Relaxed structures: Fe

Films of Fe with (111) faces were cut to different thicknesses. Each has the bulk's composition, and bare surfaces. The in-plane lattice was held at the bulk's, and all atoms relaxed.

The (111) surface of Fe (Im-3m), 4.9 Å film, spin-polarized, relaxed in PBEsol (Quantum ESPRESSO):
6
Lattice="3.9513 0 0 -1.9756 3.4219 0 0 0 17.0434" pbc="T T F"
Fe 0 2.281 6.624
Fe 1.976 1.141 7.356
Fe 0 0 8.024
Fe 0 2.281 9.02
Fe 1.976 1.141 9.687
Fe 0 0 10.419

The (111) surface of Fe (Im-3m), 8.1 Å film, spin-polarized, relaxed in PBEsol (Quantum ESPRESSO):
10
Lattice="3.9513 0 0 -1.9756 3.4219 0 0 0 20.2781" pbc="T T F"
Fe 0 2.281 6.614
Fe 1.976 1.141 7.37
Fe 0 0 8.03
Fe 0 2.281 8.935
Fe 1.976 1.141 9.739
Fe 0 0 10.539
Fe 0 2.281 11.343
Fe 1.976 1.141 12.248
Fe 0 0 12.908
Fe 0 2.281 13.664

The (111) surface of Fe (Im-3m), 11.3 Å film, spin-polarized, relaxed in PBEsol (Quantum ESPRESSO):
14
Lattice="3.9513 0 0 -1.9756 3.4219 0 0 0 23.5129" pbc="T T F"
Fe 0 2.281 6.63
Fe 1.976 1.141 7.392
Fe 0 0 8.043
Fe 0 2.281 8.945
Fe 1.976 1.141 9.748
Fe 0 0 10.549
Fe 0 2.281 11.347
Fe 1.976 1.141 12.166
Fe 0 0 12.964
Fe 0 2.281 13.765
Fe 1.976 1.141 14.568
Fe 0 0 15.47
Fe 0 2.281 16.121
Fe 1.976 1.141 16.883

The (111) surface of Fe (Im-3m), 14.6 Å film, spin-polarized, relaxed in PBEsol (Quantum ESPRESSO):
18
Lattice="3.9513 0 0 -1.9756 3.4219 0 0 0 26.7476" pbc="T T F"
Fe 0 2.281 6.643
Fe 1.976 1.141 7.409
Fe 0 0 8.067
Fe 0 2.281 8.959
Fe 1.976 1.141 9.764
Fe 0 0 10.561
Fe 0 2.281 11.366
Fe 1.976 1.141 12.179
Fe 0 0 12.971
Fe 0 2.281 13.777
Fe 1.976 1.141 14.569
Fe 0 0 15.382
Fe 0 2.281 16.186
Fe 1.976 1.141 16.984
Fe 0 0 17.788
Fe 0 2.281 18.681
Fe 1.976 1.141 19.339
Fe 0 0 20.104
